Relaxed structures: InGaPAs

One point defect at a time was put into InGaPAs: Ga vacancy; As vacancy. The perfect cell has 32 atoms. Its lattice was held, and the atoms relaxed.

A neutral Ga vacancy in InGaPAs (I212121), 32-atom cell, relaxed in PBEsol (VASP):
{"group": "C2", "cell": {"a": 11.496, "b": 11.503, "c": 12.935, "beta": 116.38}, "sites": [["As", "4c", 0.1506, 0.1144, 0.0884], ["As", "4c", 0.1846, 0.6278, 0.1159], ["As", "4c", 0.1847, 0.8728, 0.6176], ["As", "4c", 0.1855, 0.3746, 0.6168], ["Ga", "2a", 0, 0.4976, 0], ["Ga", "2b", 0, 0.2438, 0.5], ["Ga", "2b", 0, 0.7436, 0.5], ["Ga", "4c", 0.2457, 0.5068, 0.4966], ["Ga", "4c", 0.2475, 0.257, 0.0035], ["In", "4c", 0.1096, 0.7551, 0.2434], ["In", "4c", 0.1182, 0.9967, 0.7534], ["In", "4c", 0.1183, 0.2448, 0.2425], ["In", "4c", 0.1356, 0.5036, 0.76], ["P", "4c", 0.0599, 0.6249, 0.3795], ["P", "4c", 0.0679, 0.3777, 0.8853], ["P", "4c", 0.0692, 0.124, 0.3855], ["P", "4c", 0.073, 0.8805, 0.8976]]}

A neutral As vacancy in InGaPAs (I212121), 32-atom cell, relaxed in PBEsol (VASP):
31
Lattice="5.7513 0 -5.7482 -5.7513 0 -5.7482 0 11.5874 -5.7482" pbc="T T T"
Ga -1.361 8.701 -14.363
P 0 10.079 -12.933
In -1.192 5.53 -11.704
In 4.341 11.554 -11.6
Ga 1.361 8.701 -11.504
P -0.037 7.303 -10.165
As -0.016 1.621 -10.115
P -2.876 4.303 -10.059
P 2.876 4.329 -10.059
As 2.876 10.039 -10.059
As -2.876 10.053 -10.059
Ga -1.534 2.941 -8.652
Ga 4.198 2.98 -8.656
In 1.411 5.869 -8.671
Ga -1.408 8.609 -8.683
In 1.451 0.069 -8.572
In 1.41 11.554 -8.518
In -4.559 5.53 -8.414
P -2.917 1.627 -7.202
P 2.917 1.627 -7.169
As 0 4.242 -7.185
As -2.957 7.307 -7.22
As 2.957 7.307 -7.151
P 0 9.901 -7.185
In -1.451 0.069 -5.799
Ga 1.534 2.941 -5.718
Ga -4.198 2.98 -5.714
In -1.411 5.869 -5.699
Ga 1.408 8.609 -5.687
As 0.016 1.621 -4.256
P 0.037 7.303 -4.206
